Relaxed structures from a DFT study of interstitial Li in TiO2 (P42/mnm)

They can include metastable forms and reference structures, such as a clean host or a free molecule. Learned potentials proposed many of the starting structures, and made any amorphous part.

A periodic cell (LiO52Ti26, charge +1), relaxed in r2SCAN:
79
Lattice="9.1927 0 -2.9531 0 4.5963 -8.8593 4.5963 9.1927 0" pbc="T T T"
Ti 6.861 6.953 -10.366
O 8.279 10.073 -10.35
O 10.126 12.908 -10.376
O 8.255 5.498 -10.295
O 10.107 8.33 -10.324
Ti 11.493 11.424 -10.321
Li 2.286 4.597 -8.853
Ti 4.828 4.563 -8.854
Ti 9.285 4.57 -8.914
O 6.002 6.024 -8.858
O 10.594 6.019 -8.86
O 1.313 6.115 -8.859
O 3.217 7.801 -8.861
O 7.806 7.814 -8.864
Ti 9.199 9.206 -8.851
O 5.975 10.608 -8.86
O 7.883 12.29 -8.861
O 12.421 12.38 -8.874
Ti 4.597 9.188 -8.849
O 10.575 10.621 -8.848
O 0.963 3.782 -7.461
O 3.63 5.433 -7.459
O 8.295 5.504 -7.401
Ti 6.974 6.924 -7.383
Ti 2.272 6.951 -7.379
O 5.514 8.318 -7.388
O 10.108 8.312 -7.387
O 3.691 10.087 -7.377
O 8.28 10.067 -7.365
O 12.906 10.09 -7.376
Ti 6.94 11.425 -7.383
Ti 11.608 11.466 -7.379
O 5.537 3.724 -7.341
Ti 4.537 4.632 -5.953
Ti 9.163 4.615 -5.952
O 3.2 3.2 -5.911
O 7.802 3.206 -5.899
O 5.967 6.025 -5.918
O 10.573 6.021 -5.917
O 3.224 7.797 -5.907
O 7.81 7.787 -5.897
Ti 4.639 9.176 -5.899
Ti 9.246 9.18 -5.869
O 5.982 10.61 -5.902
O 10.582 10.601 -5.919
O 10.105 3.737 -4.451
Ti 6.871 6.857 -4.454
O 12.844 10.088 -4.473
Ti 2.307 2.296 -4.43
Ti 6.786 2.339 -4.442
O 0.909 3.713 -4.43
O 5.48 3.719 -4.442
O 3.68 5.506 -4.434
O 8.278 5.495 -4.426
Ti 2.323 6.938 -4.427
Ti 11.441 6.867 -4.444
O 5.513 8.305 -4.421
O 10.086 8.302 -4.41
O 8.286 10.097 -4.434
Ti 8.941 0.047 -2.96
O 1.397 1.42 -2.953
O 3.212 3.199 -2.958
O 7.807 3.186 -2.966
Ti 4.552 4.631 -2.959
Ti 9.177 4.579 -2.984
O 5.969 6.01 -2.954
O 7.791 7.79 -2.952
O 12.37 7.792 -2.956
O 5.967 1.426 -2.942
O 10.579 5.992 -2.95
O 3.221 7.787 -2.941
Ti 4.662 9.162 -2.904
Ti 9.087 9.194 -2.915
Ti 2.276 2.357 -1.475
O 5.503 3.725 -1.483
O 3.677 5.496 -1.476
Ti 6.911 6.833 -1.477
O 3.625 0.837 -1.402
O 5.557 8.376 -1.402

A periodic cell (LiO52Ti26, charge +1), relaxed in r2SCAN:
79
Lattice="9.1927 0 -2.9531 0 4.5963 -8.8593 4.5963 9.1927 0" pbc="T T T"
Ti 6.802 6.909 -10.352
O 8.282 5.518 -10.349
O 10.099 8.3 -10.337
O 8.284 10.083 -10.321
Ti 11.273 11.469 -10.344
O 10.065 12.903 -10.336
Ti 9.155 4.78 -8.851
O 1.399 6.001 -8.858
O 5.994 5.999 -8.854
O 3.193 7.8 -8.857
O 7.802 7.786 -8.855
Ti 9.196 9.14 -8.867
O 7.813 12.401 -8.885
O 12.386 12.396 -8.883
Ti 4.61 4.651 -8.831
O 10.574 6.031 -8.848
Ti 4.559 9.261 -8.822
O 5.983 10.625 -8.817
O 10.568 10.595 -8.832
Ti 4.592 13.742 -8.827
O 0.915 3.729 -7.354
O 5.499 3.709 -7.382
O 3.687 5.494 -7.372
O 8.284 5.514 -7.351
Ti 2.284 6.887 -7.43
Ti 6.929 6.948 -7.365
O 5.496 8.287 -7.395
O 10.099 8.286 -7.375
O 3.67 10.071 -7.352
O 8.317 10.089 -7.38
O 12.905 10.095 -7.405
Ti 7.089 11.523 -7.402
Ti 11.553 11.518 -7.402
Li 4.587 11.489 -6.693
O 3.222 3.199 -5.882
O 7.802 3.193 -5.904
Ti 4.654 4.618 -5.896
Ti 9.257 4.561 -5.904
O 5.99 6.014 -5.901
O 10.602 5.989 -5.893
O 3.208 7.763 -5.897
O 7.794 7.804 -5.897
Ti 4.608 9.015 -5.868
Ti 9.261 9.187 -5.897
O 5.997 10.595 -5.929
O 10.597 10.593 -5.908
Ti 2.254 2.282 -4.479
O 0.881 3.7 -4.453
Ti 6.893 2.276 -4.443
O 5.502 3.705 -4.422
O 10.084 3.693 -4.421
O 3.698 5.499 -4.423
O 8.289 5.486 -4.432
Ti 2.325 6.869 -4.397
Ti 6.932 6.856 -4.414
Ti 11.517 6.925 -4.415
O 5.503 8.281 -4.395
O 10.095 8.304 -4.413
O 8.279 10.093 -4.432
O 12.881 10.089 -4.417
O 1.389 1.409 -2.952
O 5.975 1.41 -2.95
O 3.188 3.208 -2.954
O 7.779 3.196 -2.95
O 10.558 5.995 -2.974
Ti 9.11 9.207 -2.965
Ti 4.565 4.554 -2.949
Ti 9.117 4.575 -2.944
O 5.997 5.989 -2.946
O 3.189 7.805 -2.945
O 7.788 7.791 -2.942
O 12.397 7.77 -2.911
Ti 4.593 9.246 -2.935
O 3.688 0.919 -1.474
Ti 2.305 2.312 -1.481
O 5.489 3.711 -1.462
O 3.697 5.509 -1.469
Ti 6.831 6.869 -1.477
O 5.485 8.294 -1.474

A periodic cell (LiO128Ti64, charge +1), relaxed in r2SCAN:
193
Lattice="-9.1927 -9.1927 0 9.1927 -9.1927 0 0 -9.1927 11.8124" pbc="T T T"
O -1.384 -15.199 -0.001
O 1.395 -12.391 -0.001
O -1.406 -10.59 -0.001
O 3.198 -10.594 -0.001
Li -6.903 -9.201 0.005
O -3.18 -7.793 0
O -5.984 -5.992 -0.001
O -1.397 -5.998 -0.001
O 3.199 -5.999 -0.001
Ti -4.589 -4.593 -0.001
Ti -0.015 -4.61 -0.001
O -8.23 -10.026 1.4
O -5.563 -8.363 1.401
O -0.93 -17.495 1.514
Ti -2.32 -16.069 1.482
Ti 2.282 -16.036 1.481
O -3.694 -14.69 1.468
O 0.909 -14.663 1.491
O -5.507 -12.921 1.491
O -0.904 -12.893 1.469
O 3.693 -12.891 1.478
Ti -6.872 -11.555 1.483
Ti -2.276 -11.517 1.481
Ti 2.296 -11.489 1.474
Ti 6.871 -11.518 1.501
O -3.669 -10.088 1.513
O 0.896 -10.093 1.473
O 5.498 -10.096 1.48
O -0.905 -8.294 1.481
O 3.697 -8.297 1.473
Ti -2.278 -6.872 1.5
Ti 2.297 -6.901 1.475
O -3.689 -5.49 1.475
O 0.901 -5.498 1.477
O -0.91 -3.707 1.474
Ti 0.069 -18.423 2.937
O 1.399 -16.98 2.949
O -5.998 -10.603 2.949
O 7.821 -10.609 2.94
Ti -4.658 -9.164 2.942
O -3.228 -7.782 2.94
O -3.206 -16.979 2.955
O -1.4 -15.183 2.951
O 3.21 -15.196 2.953
Ti -4.581 -13.815 2.977
Ti -0.012 -13.772 2.974
Ti 4.589 -13.787 2.951
O -7.809 -12.386 2.953
O -3.198 -12.4 2.951
O 1.388 -12.383 2.954
O 5.992 -12.388 2.961
O -1.393 -10.603 2.955
O 3.197 -10.591 2.953
Ti 0.003 -9.2 2.954
Ti 4.592 -9.189 2.954
O 1.397 -7.798 2.952
O -1.398 -6.002 2.961
O 3.206 -6.007 2.953
Ti 0.004 -4.602 2.952
O 0.909 -19.288 4.43
O -0.889 -17.493 4.412
O 3.685 -17.487 4.43
Ti -2.271 -16.109 4.425
Ti 2.287 -16.079 4.441
O -3.691 -14.694 4.439
O 0.898 -14.685 4.426
O 5.496 -14.689 4.428
O -5.496 -12.897 4.425
O -0.907 -12.889 4.438
O 3.693 -12.892 4.426
O 8.29 -12.893 4.428
Ti -6.884 -11.504 4.44
Ti -2.322 -11.478 4.425
Ti 2.291 -11.487 4.424
Ti 6.913 -11.477 4.437
O -3.71 -10.09 4.412
O 0.901 -10.089 4.435
O 5.503 -10.092 4.426
O -0.909 -8.298 4.427
O 3.692 -8.301 4.435
Ti -2.318 -6.91 4.437
Ti 2.303 -6.901 4.425
O 0.901 -5.497 4.426
O -1.401 -19.778 5.908
Ti -0.012 -18.371 5.902
O -3.198 -16.998 5.902
O 1.393 -16.984 5.903
O -5.997 -15.189 5.906
O -1.398 -15.197 5.91
O 3.196 -15.189 5.904
Ti -4.591 -13.79 5.915
Ti -0.011 -13.795 5.913
Ti 4.603 -13.79 5.895
O -7.795 -12.394 5.903
O -3.201 -12.386 5.91
O 1.397 -12.394 5.906
O 5.992 -12.386 5.9
O -5.991 -10.599 5.903
O -1.401 -10.585 5.902
O 3.201 -10.598 5.908
Ti -4.589 -9.209 5.904
Ti -0.011 -9.179 5.906
Ti 4.604 -9.209 5.906
O -3.198 -7.805 5.907
O 1.393 -7.791 5.907
O -1.398 -6.004 5.9
Ti -0.009 -4.6 5.897
O -0.907 -22.081 7.372
Ti -2.323 -20.671 7.385
Ti 2.29 -20.68 7.386
O -3.71 -19.283 7.398
O 0.901 -19.283 7.375
O -5.507 -17.487 7.38
O -0.909 -17.491 7.383
O 3.693 -17.492 7.375
Ti -6.907 -16.08 7.372
Ti -2.322 -16.108 7.375
Ti 2.302 -16.094 7.386
Ti 6.918 -16.107 7.385
O -8.295 -14.686 7.384
O -3.697 -14.69 7.382
O 0.901 -14.69 7.384
O 5.501 -14.694 7.372
O -5.5 -12.893 7.384
O -0.903 -12.893 7.382
O 3.696 -12.897 7.385
Ti -2.281 -11.478 7.373
Ti 2.305 -11.506 7.367
O -3.689 -10.091 7.383
O 0.908 -10.096 7.38
O -0.889 -8.3 7.398
Ti -0.013 -22.965 8.837
O -1.399 -15.195 8.85
Ti 4.607 -13.811 8.834
O -3.201 -12.389 8.849
O -3.199 -21.592 8.859
O 1.388 -21.576 8.856
O -1.392 -19.796 8.855
O 3.196 -19.784 8.858
Ti -4.67 -18.367 8.868
Ti 0.003 -18.393 8.855
Ti 4.591 -18.382 8.856
O -7.794 -16.98 8.86
O -3.227 -16.974 8.87
O 1.397 -16.991 8.858
O 5.986 -16.979 8.855
O -5.983 -15.196 8.858
O 3.205 -15.199 8.857
O 7.792 -15.183 8.859
Ti -4.604 -13.789 8.859
Ti 0 -13.798 8.858
O 1.383 -12.387 8.857
O -1.372 -10.609 8.87
O 3.194 -10.603 8.861
Ti 0.063 -9.229 8.869
O 0.908 -23.855 10.32
O -0.904 -22.086 10.341
O 3.693 -22.084 10.333
Ti -2.277 -20.708 10.329
Ti 2.296 -20.681 10.335
O -3.669 -19.281 10.296
O 0.896 -19.285 10.337
O 5.498 -19.289 10.33
O -0.906 -17.487 10.33
O 3.697 -17.489 10.337
O 8.263 -17.495 10.296
Ti -2.284 -16.071 10.308
Ti 2.297 -16.094 10.336
Ti 6.872 -16.067 10.329
Ti -6.909 -16.037 10.33
O -3.69 -14.684 10.335
O 0.9 -14.691 10.333
O 5.498 -14.69 10.341
O -0.91 -12.9 10.335
O 3.685 -12.921 10.32
Ti 2.307 -11.556 10.332
Ti -2.323 -11.52 10.309
O -5.563 -17.555 10.409
O 0.963 -10.027 10.41
O 1.317 -26.08 11.811
Ti 0.006 -22.989 11.81
O -3.215 -21.576 11.811
O -5.915 -19.888 11.811
O 7.771 -19.79 11.811
Ti -4.39 -18.422 11.811
Ti -0.006 -18.382 11.811
Ti 4.599 -18.393 11.811
Ti 8.977 -18.356 11.811
O 1.395 -16.988 11.811
O 6.001 -16.993 11.811
Ti 4.592 -13.791 11.81
O -3.203 -12.393 11.811
O 1.385 -12.397 11.811

A periodic cell (LiO128Ti64, charge +1), relaxed in r2SCAN:
193
Lattice="-9.1927 -9.1927 0 9.1927 -9.1927 0 0 -9.1927 11.8124" pbc="T T T"
O 1.401 -16.982 0.007
O -1.395 -15.187 -0.001
O -3.204 -12.383 0.003
O 1.402 -12.391 -0.001
O -5.992 -10.587 -0.001
O -1.4 -10.586 -0.001
O 3.205 -10.594 0.003
Ti -9.185 -9.194 0.005
Ti 4.608 -9.195 0.008
O 1.397 -7.79 -0.001
O -1.4 -5.995 0.007
Ti -0.007 -4.591 0.005
Ti 4.586 -4.589 0.006
O 1.4 -3.195 -0.001
O -1.399 -1.397 -0.001
O -0.906 -17.49 1.475
Ti -2.304 -16.086 1.473
Ti 2.316 -16.056 1.464
O -3.698 -14.687 1.474
O 0.905 -14.677 1.484
O -5.498 -12.885 1.479
O -0.905 -12.882 1.466
O 3.696 -12.899 1.485
Ti -6.882 -11.478 1.465
Ti -2.319 -11.469 1.479
Ti 2.317 -11.506 1.479
Ti 6.883 -11.501 1.466
O -8.296 -10.095 1.477
O -3.695 -10.078 1.485
O 0.906 -10.094 1.466
O 5.499 -10.092 1.479
O -5.493 -8.282 1.477
O -0.903 -8.3 1.483
O 3.7 -8.29 1.474
Ti -2.318 -6.919 1.464
Ti 2.305 -6.89 1.476
O -3.699 -5.502 1.477
O 0.908 -5.487 1.475
O -0.895 -3.689 1.477
Ti -0.028 -18.405 2.948
O 1.377 -16.99 2.925
O -1.402 -15.18 2.949
Ti -0.033 -13.756 2.927
Ti 0.031 -9.218 2.927
O 1.403 -7.797 2.949
O -1.376 -5.986 2.924
Ti 0.027 -4.574 2.949
O -3.198 -16.983 2.954
O 3.204 -15.21 2.989
Ti -4.592 -13.79 2.955
Ti 4.602 -13.829 2.959
O -7.791 -12.384 2.952
O -3.194 -12.39 2.951
O 1.392 -12.385 2.955
O 5.996 -12.394 2.951
O -5.995 -10.584 2.952
O -1.391 -10.591 2.955
O 3.195 -10.586 2.951
O 7.791 -10.593 2.952
Ti 4.594 -9.187 2.956
Ti -4.611 -9.149 2.961
O -3.202 -7.767 2.989
O 3.2 -5.994 2.955
O 0.906 -19.281 4.429
O -0.897 -17.482 4.427
Ti -2.297 -16.082 4.428
Ti 2.119 -16.109 4.413
O -3.696 -14.685 4.432
O 0.871 -14.688 4.422
O -5.497 -12.886 4.428
O -0.901 -12.884 4.435
O 3.697 -12.869 4.414
O 8.288 -12.889 4.428
Ti -6.896 -11.489 4.413
Ti -2.284 -11.5 4.427
Ti 2.281 -11.473 4.427
Ti 6.893 -11.492 4.413
O -3.695 -10.107 4.414
O 0.902 -10.093 4.435
O 5.498 -10.092 4.428
O -0.869 -8.288 4.422
O 3.697 -8.292 4.432
Ti -2.124 -6.87 4.41
Ti 2.298 -6.896 4.429
O 0.898 -5.495 4.427
O 3.677 -17.506 4.455
O 5.515 -14.664 4.456
Li 4.594 -16.087 5.11
Ti 0.016 -22.961 5.909
O -1.395 -19.781 5.9
Ti -4.593 -18.383 5.907
Ti -0.016 -18.402 5.909
O -3.196 -16.985 5.904
O 1.379 -16.983 5.925
O -5.996 -15.185 5.904
O -1.395 -15.184 5.909
O 3.199 -15.183 5.873
Ti -4.599 -13.787 5.907
Ti -0.002 -13.781 5.924
Ti 4.577 -13.627 5.921
O -7.798 -12.39 5.901
O -3.199 -12.388 5.909
O 1.399 -12.39 5.907
O 5.992 -12.357 5.916
O -5.991 -10.621 5.916
O -1.398 -10.586 5.908
O 3.2 -10.59 5.909
Ti -4.58 -9.353 5.926
Ti 0.003 -9.195 5.925
O -3.197 -7.793 5.873
O 1.397 -7.793 5.909
O -1.378 -5.995 5.926
O -0.898 -22.073 7.381
Ti -2.271 -20.65 7.408
Ti 2.271 -20.713 7.41
O -3.69 -19.277 7.386
O 0.899 -19.29 7.381
O -5.494 -17.482 7.382
O -0.902 -17.488 7.384
O 3.715 -17.487 7.355
Ti -6.891 -16.081 7.38
Ti -2.301 -16.088 7.38
Ti 2.349 -16.071 7.375
Ti 6.847 -16.097 7.37
O -8.289 -14.682 7.385
O -3.697 -14.688 7.381
O 0.912 -14.683 7.381
O 5.479 -14.684 7.356
O -5.501 -12.893 7.386
O -0.896 -12.891 7.385
O 3.689 -12.869 7.408
Ti -2.28 -11.514 7.387
Ti 2.282 -11.464 7.387
O -3.687 -10.108 7.408
O 0.897 -10.086 7.385
O -0.911 -8.294 7.381
O 1.412 -16.984 8.85
O 7.783 -15.186 8.85
Ti -0.021 -23 8.857
O -3.19 -21.581 8.854
O 1.393 -21.587 8.87
O -1.392 -19.776 8.87
O 3.191 -19.781 8.854
Ti -4.597 -18.377 8.861
Ti 0.021 -18.363 8.856
Ti 4.573 -18.368 8.873
O -7.797 -16.986 8.857
O -3.198 -16.982 8.862
O 5.985 -16.982 8.859
O -5.993 -15.188 8.863
O -1.394 -15.184 8.856
O 3.209 -15.188 8.859
Ti -4.595 -13.793 8.86
Ti 0.015 -13.801 8.87
Ti 4.625 -13.8 8.87
O -3.192 -12.395 8.86
O 1.394 -12.385 8.858
O -1.393 -10.593 8.859
O 3.193 -10.582 8.86
Ti -0.013 -9.178 8.87
O 0.895 -23.885 10.333
O -0.902 -22.082 10.338
O 3.699 -22.078 10.336
Ti -2.298 -20.685 10.346
Ti 2.301 -20.677 10.346
O -3.698 -19.284 10.337
O 0.903 -19.28 10.337
O 5.495 -19.282 10.331
O -5.496 -17.482 10.34
O -0.894 -17.477 10.333
O 3.693 -17.486 10.34
O 8.291 -17.481 10.337
Ti -6.899 -16.097 10.329
Ti -2.292 -16.074 10.328
Ti 2.291 -16.088 10.339
Ti 6.903 -16.082 10.336
O -3.695 -14.688 10.339
O 0.903 -14.689 10.337
O 5.501 -14.684 10.34
O -0.898 -12.889 10.335
O 3.699 -12.888 10.331
Ti -2.292 -11.482 10.33
Ti 2.295 -11.495 10.33
O 0.899 -10.087 10.335
O 3.197 -24.373 11.809
Ti 0.007 -22.983 11.802
Ti 4.596 -22.971 11.808
Ti -4.593 -18.392 11.81
Ti -0.005 -18.38 11.802
O -3.196 -16.988 11.808
O 5.993 -16.985 11.808
O 3.2 -15.186 11.809
O -3.199 -12.39 11.811

A periodic cell (LiO52Ti26, charge +1), relaxed in HSE06:
79
Lattice="9.1927 0 -2.9531 0 4.5963 -8.8593 4.5963 9.1927 0" pbc="T T T"
Ti 6.862 6.959 -10.373
O 10.116 12.912 -10.357
O 8.265 5.493 -10.315
O 10.097 8.332 -10.326
O 8.285 10.071 -10.346
Ti 11.497 11.423 -10.315
Li 2.286 4.597 -8.854
Ti 4.831 4.587 -8.854
Ti 9.287 4.581 -8.919
O 6.017 6.025 -8.86
O 10.6 6.026 -8.864
O 1.343 6.112 -8.859
O 3.206 7.805 -8.862
O 7.797 7.806 -8.858
Ti 4.596 9.188 -8.85
O 5.989 10.599 -8.859
O 10.591 10.613 -8.854
O 7.851 12.295 -8.86
O 12.415 12.372 -8.87
Ti 9.202 9.202 -8.849
O 5.527 3.733 -7.361
O 0.95 3.781 -7.448
O 3.643 5.436 -7.448
O 8.306 5.506 -7.392
Ti 6.974 6.921 -7.374
Ti 2.27 6.96 -7.381
O 5.502 8.322 -7.385
O 10.101 8.318 -7.38
O 3.695 10.084 -7.38
O 8.291 10.068 -7.369
O 12.909 10.089 -7.375
Ti 6.945 11.417 -7.385
Ti 11.613 11.461 -7.383
Ti 4.535 4.624 -5.959
Ti 9.161 4.612 -5.954
O 3.195 3.188 -5.911
O 7.794 3.2 -5.907
O 5.98 6.024 -5.912
O 10.586 6.022 -5.914
O 3.21 7.797 -5.907
O 7.8 7.784 -5.9
Ti 4.637 9.177 -5.901
Ti 9.246 9.187 -5.863
O 5.995 10.606 -5.903
O 10.591 10.608 -5.909
Ti 6.869 6.86 -4.455
O 12.855 10.079 -4.457
Ti 2.305 2.296 -4.431
Ti 6.78 2.346 -4.44
O 0.899 3.718 -4.439
O 5.474 3.719 -4.442
O 10.093 3.738 -4.445
O 3.692 5.498 -4.439
O 8.283 5.49 -4.431
Ti 2.323 6.935 -4.426
Ti 11.442 6.867 -4.449
O 5.498 8.309 -4.421
O 10.077 8.304 -4.419
O 8.292 10.091 -4.421
O 1.404 1.425 -2.953
O 3.198 3.201 -2.957
O 7.794 3.197 -2.962
Ti 4.553 4.63 -2.959
Ti 9.175 4.586 -2.984
O 5.982 6.011 -2.953
O 10.59 6.001 -2.952
O 12.366 7.783 -2.956
Ti 13.537 9.219 -2.962
O 5.975 1.44 -2.943
O 3.211 7.781 -2.947
O 7.785 7.783 -2.949
Ti 4.661 9.17 -2.9
Ti 9.084 9.185 -2.909
Ti 2.271 2.367 -1.475
O 5.494 3.724 -1.481
O 3.686 5.488 -1.48
Ti 6.914 6.826 -1.475
O 3.638 0.839 -1.416
O 5.544 8.373 -1.413

A periodic cell (LiO52Ti26, net moment 1 μB), relaxed in HSE06:
79
Lattice="9.1927 0 -2.9531 0 4.5963 -8.8593 4.5963 9.1927 0" pbc="T T T"
Ti 6.866 6.975 -10.374
O 10.12 12.907 -10.365
O 8.272 5.5 -10.307
O 10.079 8.335 -10.328
O 8.281 10.074 -10.344
Ti 11.5 11.43 -10.339
Ti 4.841 4.575 -8.857
Ti 9.292 4.578 -8.91
O 6.013 6.026 -8.864
O 1.303 6.071 -8.94
O 3.238 7.832 -8.944
O 7.796 7.807 -8.857
Ti 4.585 9.185 -8.858
Ti 9.212 9.207 -8.854
O 5.994 10.609 -8.857
O 10.592 10.608 -8.854
O 7.856 12.295 -8.864
O 12.404 12.365 -8.874
Li 2.29 4.591 -8.848
O 10.567 5.994 -8.781
O 3.651 5.43 -7.453
O 5.535 3.727 -7.358
O 0.955 3.791 -7.448
O 8.285 5.492 -7.384
Ti 2.296 6.947 -7.381
Ti 6.974 6.917 -7.373
O 5.494 8.314 -7.387
O 10.092 8.32 -7.378
O 3.696 10.076 -7.381
O 8.29 10.07 -7.368
O 12.919 10.099 -7.368
Ti 6.943 11.415 -7.372
Ti 11.619 11.461 -7.388
Ti 4.527 4.607 -5.957
O 3.199 3.197 -5.916
O 7.789 3.196 -5.9
Ti 9.164 4.629 -5.94
O 5.98 6.033 -5.916
O 10.58 6.015 -5.891
O 7.797 7.786 -5.903
Ti 4.635 9.161 -5.902
Ti 9.246 9.186 -5.865
O 5.998 10.617 -5.909
O 10.586 10.608 -5.913
O 3.243 7.831 -5.826
Ti 2.307 6.926 -4.484
Ti 11.458 6.889 -4.481
O 12.845 10.074 -4.468
Ti 2.282 2.295 -4.398
Ti 6.787 2.346 -4.447
O 0.885 3.704 -4.426
O 5.479 3.72 -4.445
O 10.082 3.742 -4.444
O 3.698 5.499 -4.445
O 8.28 5.491 -4.431
Ti 6.865 6.852 -4.444
O 5.516 8.316 -4.415
O 10.08 8.309 -4.419
O 8.293 10.089 -4.425
Ti 8.948 0.057 -2.962
O 1.403 1.417 -2.972
O 3.199 3.206 -2.98
O 7.794 3.189 -2.966
Ti 4.531 4.618 -2.965
Ti 9.196 4.599 -2.966
O 5.985 6.014 -2.959
O 7.79 7.782 -2.951
O 5.98 1.439 -2.939
O 10.588 5.994 -2.948
O 3.21 7.784 -2.924
O 12.37 7.781 -2.948
Ti 4.655 9.156 -2.909
Ti 9.079 9.198 -2.914
O 5.51 3.737 -1.496
O 3.702 5.504 -1.49
Ti 6.9 6.832 -1.468
O 3.647 0.831 -1.416
Ti 2.254 2.363 -1.424
O 5.538 8.358 -1.421

A periodic cell (LiO52Ti26, charge +1), relaxed in DD-RSH-CAM:
79
Lattice="9.1927 0 -2.9531 0 4.5963 -8.8593 4.5963 9.1927 0" pbc="T T T"
Ti 6.868 6.961 -10.369
O 10.111 12.911 -10.359
O 8.269 5.493 -10.314
O 10.088 8.33 -10.332
O 8.295 10.072 -10.341
Ti 11.493 11.422 -10.316
Li 2.287 4.597 -8.853
Ti 4.834 4.597 -8.856
Ti 9.281 4.586 -8.914
O 6.024 6.03 -8.859
O 10.601 6.029 -8.865
O 1.363 6.107 -8.86
O 3.201 7.808 -8.863
O 7.797 7.808 -8.86
Ti 4.597 9.19 -8.852
O 5.993 10.598 -8.858
O 10.601 10.609 -8.851
O 7.831 12.299 -8.86
O 12.403 12.366 -8.873
Ti 9.207 9.195 -8.846
O 5.519 3.733 -7.36
O 0.937 3.78 -7.447
O 3.657 5.438 -7.447
O 8.309 5.503 -7.393
Ti 6.974 6.925 -7.377
Ti 2.271 6.962 -7.383
O 5.493 8.321 -7.383
O 10.094 8.317 -7.377
O 3.703 10.083 -7.377
O 8.299 10.069 -7.371
O 12.913 10.088 -7.375
Ti 6.944 11.417 -7.386
Ti 11.607 11.463 -7.38
Ti 4.54 4.62 -5.953
Ti 9.161 4.609 -5.954
O 3.193 3.184 -5.91
O 7.792 3.198 -5.907
O 5.991 6.029 -5.917
O 10.593 6.019 -5.917
O 3.203 7.796 -5.906
O 7.789 7.786 -5.898
Ti 4.637 9.175 -5.898
Ti 9.245 9.188 -5.866
O 6.001 10.606 -5.901
O 10.592 10.61 -5.91
Ti 6.869 6.863 -4.45
O 12.863 10.078 -4.456
Ti 2.304 2.297 -4.43
Ti 6.785 2.343 -4.443
O 0.896 3.722 -4.441
O 5.471 3.721 -4.442
O 10.085 3.736 -4.444
O 3.696 5.497 -4.441
O 8.291 5.489 -4.436
Ti 2.323 6.933 -4.425
Ti 11.439 6.864 -4.449
O 5.496 8.31 -4.418
O 10.072 8.306 -4.418
O 8.296 10.086 -4.421
O 1.404 1.429 -2.952
O 3.192 3.201 -2.959
O 7.784 3.199 -2.964
Ti 4.554 4.631 -2.96
Ti 9.171 4.592 -2.985
O 5.988 6.01 -2.953
O 10.589 5.999 -2.953
O 12.355 7.778 -2.957
Ti 13.537 9.208 -2.959
O 5.988 1.445 -2.942
O 3.201 7.778 -2.942
O 7.785 7.779 -2.948
Ti 4.656 9.175 -2.906
Ti 9.091 9.184 -2.912
Ti 2.271 2.368 -1.476
O 5.488 3.725 -1.483
O 3.694 5.49 -1.48
Ti 6.914 6.826 -1.474
O 3.652 0.841 -1.416
O 5.531 8.372 -1.413

A periodic cell (LiO52Ti26, net moment 1 μB), relaxed in DD-RSH-CAM:
79
Lattice="9.1927 0 -2.9531 0 4.5963 -8.8593 4.5963 9.1927 0" pbc="T T T"
Ti 6.872 6.974 -10.374
O 10.115 12.906 -10.36
O 8.28 5.498 -10.314
O 10.065 8.344 -10.33
O 8.284 10.077 -10.342
Ti 11.502 11.433 -10.333
O 1.316 6.065 -8.955
O 3.233 7.832 -8.957
Ti 4.837 4.589 -8.859
Ti 9.294 4.6 -8.901
O 6.024 6.023 -8.866
O 7.789 7.806 -8.853
Ti 4.577 9.177 -8.86
Ti 9.212 9.202 -8.855
O 5.996 10.605 -8.857
O 10.596 10.608 -8.854
O 7.839 12.3 -8.866
O 12.402 12.365 -8.874
Li 2.292 4.594 -8.848
O 10.573 5.994 -8.767
O 3.668 5.418 -7.451
O 5.528 3.729 -7.365
O 0.948 3.795 -7.445
O 8.289 5.492 -7.378
Ti 2.297 6.947 -7.382
Ti 6.966 6.916 -7.369
O 5.486 8.314 -7.385
O 10.086 8.323 -7.376
O 3.699 10.075 -7.384
O 8.294 10.074 -7.371
O 12.92 10.1 -7.368
Ti 6.94 11.412 -7.376
Ti 11.61 11.463 -7.391
O 3.193 3.192 -5.915
O 7.785 3.192 -5.903
Ti 4.534 4.601 -5.95
Ti 9.165 4.623 -5.931
O 5.986 6.031 -5.914
O 10.585 6.014 -5.891
O 7.792 7.787 -5.904
Ti 4.62 9.158 -5.902
Ti 9.24 9.192 -5.872
O 6.002 10.616 -5.909
O 10.591 10.611 -5.91
O 3.239 7.828 -5.811
Ti 2.309 6.925 -4.468
Ti 11.459 6.889 -4.475
O 12.85 10.071 -4.463
Ti 2.283 2.295 -4.405
Ti 6.796 2.343 -4.443
O 0.881 3.707 -4.427
O 5.477 3.716 -4.445
O 10.076 3.742 -4.442
O 3.705 5.492 -4.441
O 8.284 5.493 -4.432
Ti 6.868 6.859 -4.444
O 5.509 8.317 -4.415
O 10.076 8.312 -4.424
O 8.298 10.085 -4.422
Ti 8.963 0.051 -2.961
O 1.408 1.419 -2.969
O 3.195 3.204 -2.981
O 7.788 3.195 -2.966
Ti 4.539 4.614 -2.966
Ti 9.194 4.603 -2.964
O 5.99 6.015 -2.962
O 10.592 6.001 -2.952
O 5.987 1.439 -2.94
O 3.207 7.784 -2.926
O 7.784 7.781 -2.95
O 12.366 7.783 -2.948
Ti 4.649 9.168 -2.917
Ti 9.087 9.188 -2.917
O 5.506 3.734 -1.494
O 3.707 5.503 -1.494
Ti 6.899 6.829 -1.469
O 3.658 0.826 -1.422
Ti 2.254 2.365 -1.436
O 5.529 8.356 -1.427
